MgY3Rh3Zn2 (Amm2)

The starting structure is a calculated one from the Open Quantum Materials Database.

Method
r2SCAN: meta-GGA DFT (VASP), gave the structure
HSE06: hybrid DFT (VASP), at the r2SCAN geometry
PBEsol: plane-wave DFT (VASP), relaxed for itself
PET-MAD-S 1.6: machine-learned potential, relaxed for itself

Computing times, on virtual CPUs of a shared Intel Xeon server
Method | k-points | One run
r2SCAN (VASP) | 8×5×5 | not given
r2SCAN (GPAW) | 8×5×5 | 9.5 min on 8 CPUs
PBEsol (VASP) | 8×5×5 | not given
SCAN+rVV10 (VASP) | 8×5×5 | not given
HSE06 (VASP) | 8×6×6 | not given
PET-MAD-S 1.6 | n/a | under 1 s on 1 CPU
One run is the wall time to compute the 9-atom cell from scratch, at fixed geometry with those k-points, plus any analysis of its bands, orbitals and charges, which differs between methods. HSE06 (VASP) takes its exact exchange from every second k-point along each axis.

HSE06 tends to make a metal's bands too wide and its moments too large, so a GGA is often nearer to measurement. The density of states is a broadened average over interpolated bands, and can be 20% or more from the value at the Fermi level itself.

Structure
Orthorhombic, Amm2 (No. 38), with a = 3.911 Å, b = 12.452 Å, c = 7.150 Å
Mg 2b (1/2, 0, 0.363)
Zn 4e (1/2, 0.3750, 0.218)
Y 2a (0, 0, 0.997), 4d (0, 0.2109, 0.397)
Rh 2a (0, 0, 0.612), 4e (1/2, 0.1655, 0.102)

Properties
Formation energy (eV/atom): r2SCAN gives −0.730, PBEsol gives −0.657, PET-MAD-S 1.6 gives −0.735
Volume per atom (Å³): r2SCAN gives 19.34, PBEsol gives 18.84, PET-MAD-S 1.6 gives 19.31
Bulk modulus (GPa): PET-MAD-S 1.6 gives 92
Density of states at E_F (states/eV per atom): r2SCAN gives 0.50, HSE06 gives 0.41, PBEsol gives 0.53

It has no band gap in r2SCAN, and the states at the Fermi level are mainly Rh d and Y d. It has none in HSE06 either.

Stability
At 0 K, PET-MAD-S 1.6 finds no imaginary vibration in a supercell of 18 atoms.